Relaxed structures: Sn3Si

One point defect at a time was put into Sn3Si: Si-on-Sn antisite (next to 4 Sn); Li interstitial. The perfect cell has 32 atoms. Its lattice was held, and the atoms relaxed.

A neutral Si-on-Sn antisite (next to 4 Sn) in Sn3Si (P-4m2), 32-atom cell, relaxed in PBE (GPAW):
{"group": "I-42m", "cell": {"a": 12.684, "c": 12.731}, "sites": [["Si", "2a", 0, 0, 0], ["Si", "16j", 0.0005, 0.2477, 0.7533], ["Sn", "2b", 0, 0, 0.5], ["Sn", "4c", 0, 0.5, 0], ["Sn", "8i", 0.1179, 0.1179, 0.1266], ["Sn", "8i", 0.1259, 0.1259, 0.6363], ["Sn", "8i", 0.2486, 0.2486, 0.0001], ["Sn", "16j", 0.1244, 0.373, 0.363]]}

A neutral Li interstitial in Sn3Si (P-4m2), 32-atom cell, relaxed in PBE (GPAW):
{"group": "I-42m", "cell": {"a": 12.684, "c": 12.731}, "sites": [["Li", "2a", 0, 0, 0], ["Si", "4d", 0, 0.5, 0.25], ["Si", "4e", 0, 0, 0.2487], ["Si", "8i", 0.2474, 0.2474, 0.2475], ["Sn", "8f", 0, 0.2506, 0], ["Sn", "8g", 0, 0.2496, 0.5], ["Sn", "8i", 0.1242, 0.1242, 0.3643], ["Sn", "8i", 0.1286, 0.1286, 0.8612], ["Sn", "16j", 0.1243, 0.3751, 0.6354]]}
